SrLaGa4 (I-4m2)

This crystal was modelled from SrLaSi4 (I-4m2) by replacing Si by Ga.

Method
Our DFT code relaxed the cell in r2SCAN, with our DFT code's soft PAW datasets, plane waves to 500 eV, Gaussian smearing of 0.1 eV. A copy was also relaxed with PBEsol (our DFT code).

Computing times, on virtual CPUs of a shared AMD EPYC server
Method | k-points | One run
r2SCAN (our DFT code) | 9×9×9 | 89 s on 1 CPU
PBEsol (our DFT code) | 9×9×9 | 51 s on 1 CPU
r2SCAN+D3(BJ) (GPAW) | 9×9×9 | not given
rMS-RPBEl (VASP) | 9×9×9 | not given
HSE06 (our DFT code) | 7×7×7 | 76 s on 6 CPUs
HISS (our DFT code) | 7×7×7 | 80 s on 6 CPUs
One run is the wall time to compute the 6-atom cell from scratch, at fixed geometry with those k-points, plus any analysis of its bands, orbitals and charges, which differs between methods.

The plasma energy is the unscreened one, from the bands' slopes on the Fermi surface, which was sampled on a fine grid of its own, and not on the k-mesh. It is not the plasmon's energy, which is shifted by transitions between bands. Among metals that have been measured, Drude fits to optical data mostly come within 10% of such values for simple and noble metals. They are up to about 40% lower for transition metals and their compounds, and lower still for strongly correlated ones. The mean over directions is a root mean square. The product ρλ of resistivity and mean free path follows from the Fermi surface alone, which was sampled on a fine grid of its own, and not on the k-mesh. It assumes one mean free path λ for all electrons, and gives neither ρ nor λ by itself. The smaller it is, the less resistivity a thin film's or wire's surfaces add. As a guide to real films it is rough: among metals that have been measured, fits to resistivity against thickness match it for some, and are larger for most, at times tenfold. The mean over directions is a harmonic one, and can be far from the value in any one direction: here the values in the basal plane and along c differ by a factor of up to 1.6.

Properties
Method | Formation energy (eV/atom) | Volume per atom (Å³) | Drude plasma energy (mean over directions), in eV | Resistivity times mean free path, ρλ (mean over directions), in 10⁻¹⁶ Ω m²
r2SCAN | −0.659 | 24.39 | 3.43 | 18.7
PBEsol | −0.581 | 23.63 | 3.43 | 16.9

It has no band gap in r2SCAN, and the states at the Fermi level are mainly Ga p and La d. It has none in HSE06 or HISS either. Local-orbital vdW-DF2 in the program SIESTA disagrees on the volume per atom, giving 27.22 Å³.

Stability
At 0 K, PBEsol finds an imaginary vibration in a supercell of 162 atoms, which may only come from too few k-points.

Structure
data_SrLaGa4
_symmetry_space_group_name_H-M 'I-4m2'
_symmetry_Int_Tables_number 119
_cell_length_a 4.392
_cell_length_b 4.392
_cell_length_c 15.173
_cell_angle_alpha 90
_cell_angle_beta 90
_cell_angle_gamma 90
loop_
_atom_site_label
_atom_site_fract_x
_atom_site_fract_y
_atom_site_fract_z
Ga1 0 0 0.4157
Ga2 0 0.5 0.1678
Sr1 0 0 0
La1 0.5 0 0.25